Relaxed structures: ScZr2Cu3Al3

In ScZr2Cu3Al3, every Cu atom was replaced by Ag or Au. Each began in the structure of ScZr2Cu3Al3, and the atoms and the lattice relaxed within its symmetry.

ScZr2Cu3Al3 (Amm2), unstable to distortion according to a learned potential, relaxed in PBEsol (VASP):
{"group": "Amm2", "cell": {"a": 3.921, "b": 11.299, "c": 6.597}, "sites": [["Al", "2b", 0.5, 0, 0.342], ["Al", "4e", 0.5, 0.1249, 0.7072], ["Cu", "2a", 0, 0, 0.59], ["Cu", "4e", 0.5, 0.1654, 0.0847], ["Sc", "2a", 0, 0, 0.0025], ["Zr", "4d", 0, 0.2086, 0.3788]]}

ScZr2Cu3Al3 (Amm2), unstable to distortion according to a learned potential, relaxed in PBEsol+SOC (our DFT code):
{"group": "Amm2", "cell": {"a": 3.916, "b": 11.294, "c": 6.592}, "sites": [["Al", "2b", 0.5, 0, 0.3415], ["Al", "4e", 0.5, 0.1248, 0.7075], ["Cu", "2a", 0, 0, 0.5898], ["Cu", "4e", 0.5, 0.1656, 0.0849], ["Sc", "2a", 0, 0, 0.0027], ["Zr", "4d", 0, 0.2087, 0.3786]]}

ScZr2Cu3Al3 (Amm2), unstable to distortion according to a learned potential, relaxed in HSE06 (our DFT code):
{"group": "Amm2", "cell": {"a": 3.992, "b": 11.33, "c": 6.634}, "sites": [["Al", "2b", 0.5, 0, 0.3438], ["Al", "4e", 0.5, 0.1252, 0.7062], ["Cu", "2a", 0, 0, 0.5917], ["Cu", "4e", 0.5, 0.1653, 0.0845], ["Sc", "2a", 0, 0, 0.0032], ["Zr", "4d", 0, 0.2087, 0.378]]}

ScZr2Cu3Al3 (Amm2), unstable to distortion according to a learned potential, relaxed in HISS+SOC (our DFT code):
{"group": "Amm2", "cell": {"a": 3.996, "b": 11.3, "c": 6.619}, "sites": [["Al", "2b", 0.5, 0, 0.3446], ["Al", "4e", 0.5, 0.125, 0.7058], ["Cu", "2a", 0, 0, 0.5922], ["Cu", "4e", 0.5, 0.1652, 0.0845], ["Sc", "2a", 0, 0, 0.0041], ["Zr", "4d", 0, 0.2091, 0.3773]]}

ScZr2Ag3Al3 (Amm2), relaxed in PBEsol (VASP):
{"group": "Amm2", "cell": {"a": 4.124, "b": 11.699, "c": 6.835}, "sites": [["Ag", "2a", 0, 0, 0.5931], ["Ag", "4e", 0.5, 0.1627, 0.0835], ["Al", "2b", 0.5, 0, 0.3452], ["Al", "4e", 0.5, 0.1268, 0.7045], ["Sc", "2a", 0, 0, 0.0083], ["Zr", "4d", 0, 0.2114, 0.3767]]}

ScZr2Ag3Al3 (Amm2), relaxed in PBEsol+SOC (our DFT code):
{"group": "Amm2", "cell": {"a": 4.126, "b": 11.691, "c": 6.831}, "sites": [["Ag", "2a", 0, 0, 0.5931], ["Ag", "4e", 0.5, 0.1628, 0.0837], ["Al", "2b", 0.5, 0, 0.345], ["Al", "4e", 0.5, 0.1267, 0.7047], ["Sc", "2a", 0, 0, 0.0086], ["Zr", "4d", 0, 0.2116, 0.3763]]}

ScZr2Ag3Al3 (Amm2), relaxed in HSE06 (our DFT code):
{"group": "Amm2", "cell": {"a": 4.187, "b": 11.746, "c": 6.87}, "sites": [["Ag", "2a", 0, 0, 0.5936], ["Ag", "4e", 0.5, 0.1627, 0.0836], ["Al", "2b", 0.5, 0, 0.347], ["Al", "4e", 0.5, 0.1266, 0.7036], ["Sc", "2a", 0, 0, 0.0106], ["Zr", "4d", 0, 0.2126, 0.3751]]}

ScZr2Ag3Al3 (Amm2), relaxed in HISS+SOC (our DFT code):
{"group": "Amm2", "cell": {"a": 4.196, "b": 11.718, "c": 6.852}, "sites": [["Ag", "2a", 0, 0, 0.5937], ["Ag", "4e", 0.5, 0.1627, 0.0838], ["Al", "2b", 0.5, 0, 0.3477], ["Al", "4e", 0.5, 0.1263, 0.7034], ["Sc", "2a", 0, 0, 0.0119], ["Zr", "4d", 0, 0.2132, 0.3742]]}

ScZr2Au3Al3 (Amm2), relaxed in PBEsol (VASP):
{"group": "Amm2", "cell": {"a": 4.076, "b": 11.727, "c": 6.839}, "sites": [["Al", "2b", 0.5, 0, 0.3381], ["Al", "4e", 0.5, 0.1253, 0.7092], ["Au", "2a", 0, 0, 0.5886], ["Au", "4e", 0.5, 0.1652, 0.0851], ["Sc", "2a", 0, 0, 0.0044], ["Zr", "4d", 0, 0.2104, 0.3781]]}

ScZr2Au3Al3 (Amm2), relaxed in PBEsol+SOC (our DFT code):
{"group": "Amm2", "cell": {"a": 4.064, "b": 11.725, "c": 6.831}, "sites": [["Al", "2b", 0.5, 0, 0.3373], ["Al", "4e", 0.5, 0.1253, 0.7097], ["Au", "2a", 0, 0, 0.5883], ["Au", "4e", 0.5, 0.1655, 0.0854], ["Sc", "2a", 0, 0, 0.0038], ["Zr", "4d", 0, 0.21, 0.3782]]}

ScZr2Au3Al3 (Amm2), relaxed in HSE06 (our DFT code):
{"group": "Amm2", "cell": {"a": 4.121, "b": 11.758, "c": 6.86}, "sites": [["Al", "2b", 0.5, 0, 0.3387], ["Al", "4e", 0.5, 0.1247, 0.7092], ["Au", "2a", 0, 0, 0.5882], ["Au", "4e", 0.5, 0.1657, 0.0855], ["Sc", "2a", 0, 0, 0.0067], ["Zr", "4d", 0, 0.2116, 0.3765]]}

ScZr2Au3Al3 (Amm2), relaxed in HISS+SOC (our DFT code):
{"group": "Amm2", "cell": {"a": 4.109, "b": 11.716, "c": 6.833}, "sites": [["Al", "2b", 0.5, 0, 0.3383], ["Al", "4e", 0.5, 0.1245, 0.7096], ["Au", "2a", 0, 0, 0.5878], ["Au", "4e", 0.5, 0.1659, 0.0858], ["Sc", "2a", 0, 0, 0.0072], ["Zr", "4d", 0, 0.2118, 0.3758]]}

ScZr2Au3Al3 (Amm2), held on the lattice of ScZr2Cu3Al3, relaxed in r2SCAN (our DFT code):
{"group": "Amm2", "cell": {"a": 3.957, "b": 11.339, "c": 6.621}, "sites": [["Al", "2b", 0.5, 0, 0.3415], ["Al", "4e", 0.5, 0.1242, 0.7078], ["Au", "2a", 0, 0, 0.5911], ["Au", "4e", 0.5, 0.164, 0.0845], ["Sc", "2a", 0, 0, 0.0065], ["Zr", "4d", 0, 0.2112, 0.3761]]}

ScZr2Au3Al3 (Amm2), held on the lattice of ScZr2Cu3Al3, relaxed in PBEsol (VASP):
{"group": "Amm2", "cell": {"a": 3.921, "b": 11.301, "c": 6.597}, "sites": [["Al", "2b", 0.5, 0, 0.3406], ["Al", "4e", 0.5, 0.1249, 0.7082], ["Au", "2a", 0, 0, 0.5908], ["Au", "4e", 0.5, 0.164, 0.0844], ["Sc", "2a", 0, 0, 0.0058], ["Zr", "4d", 0, 0.2108, 0.3768]]}

ScZr2Au3Al3 (Amm2), held on the lattice of ScZr2Cu3Al3, relaxed in PBEsol+SOC (our DFT code):
{"group": "Amm2", "cell": {"a": 3.916, "b": 11.294, "c": 6.591}, "sites": [["Al", "2b", 0.5, 0, 0.3398], ["Al", "4e", 0.5, 0.1249, 0.7087], ["Au", "2a", 0, 0, 0.5906], ["Au", "4e", 0.5, 0.1642, 0.0845], ["Sc", "2a", 0, 0, 0.0053], ["Zr", "4d", 0, 0.2106, 0.3769]]}

ScZr2Au3Al3 (Amm2), held on the lattice of ScZr2Cu3Al3, relaxed in HSE06 (our DFT code):
{"group": "Amm2", "cell": {"a": 3.991, "b": 11.334, "c": 6.634}, "sites": [["Al", "2b", 0.5, 0, 0.3409], ["Al", "4e", 0.5, 0.124, 0.7085], ["Au", "2a", 0, 0, 0.5902], ["Au", "4e", 0.5, 0.1647, 0.0848], ["Sc", "2a", 0, 0, 0.0081], ["Zr", "4d", 0, 0.2122, 0.3751]]}

ScZr2Au3Al3 (Amm2), held on the lattice of ScZr2Cu3Al3, relaxed in HISS+SOC (our DFT code):
{"group": "Amm2", "cell": {"a": 3.996, "b": 11.303, "c": 6.62}, "sites": [["Al", "2b", 0.5, 0, 0.3405], ["Al", "4e", 0.5, 0.1237, 0.709], ["Au", "2a", 0, 0, 0.5897], ["Au", "4e", 0.5, 0.1651, 0.0851], ["Sc", "2a", 0, 0, 0.0087], ["Zr", "4d", 0, 0.2125, 0.3744]]}
